Crystal record: Fe5Pt2Ni4Ag (Pmm2)

The starting structure is that of Fe3Pt (P4/mmm), with 4/9 of the Fe replaced by Ni and 1/3 of the Pt replaced by Ag in one ordered arrangement.

Method
Structure relaxed by PBEsol in the program VASP. Also run on that structure: TPSS (VASP) and all-electron LDA (VWN) (FLEUR). Relaxed separately: the machine-learned potential MACE-MPA-0.

Computing times, on virtual CPUs of a shared Intel Xeon server
Method | k-points | One run
PBEsol (VASP) | 9×9×3 | not given
LDA (VWN) (FLEUR) | 9×9×3 | 36 min on 8 CPUs
TPSS (VASP) | 9×9×3 | not given
MACE-MPA-0 | n/a | under 1 s on 1 CPU
One run is the wall time to compute the 12-atom cell from scratch, at fixed geometry with those k-points, plus any analysis of its bands, orbitals and charges, which differs between methods.

The density of states is a broadened average over interpolated bands, and can be 20% or more from the value at the Fermi level itself. The spins were started parallel, and another order may lie lower. The k-mesh alone can make changes of about 3% in the density of states, so its trend here is hardly resolved.

Structure
The crystal is orthorhombic (Pmm2). Its primitive cell in POSCAR format:
Fe5Pt2Ni4Ag
1.0
0 0 3.6724
3.6868 0 0
0 10.7466 0
Fe Ni Ag Pt
5 4 1 2
Direct
0 0.5 0.9993
0 0 0.1659
0.5 0 0.3318
0 0 0.4975
0 0 0.835
0.5 0 0.9988
0 0.5 0.3338
0 0.5 0.6679
0.5 0 0.6693
0.5 0.5 0.5024
0.5 0.5 0.1669
0.5 0.5 0.8315

Stability
At 0 K, MACE-MPA-0 finds no imaginary vibration in a supercell of 48 atoms.

Properties
Property | Method and value
Formation energy (eV/atom) | PBEsol gives −0.018, MACE-MPA-0 gives −0.021
Spin moment per atom (μB) | PBEsol gives 1.38, TPSS gives 1.41, LDA (VWN) gives 1.36
Volume per atom (Å³) | PBEsol gives 12.13, MACE-MPA-0 gives 12.86
Bulk modulus (GPa) | MACE-MPA-0 gives 182
Density of states within 0.4 eV of E_F (states/eV per atom) | PBEsol gives 0.86, TPSS gives 0.77, LDA (VWN) gives 0.93

It has no band gap in PBEsol, and the states at the Fermi level are mainly Fe d and Ni d.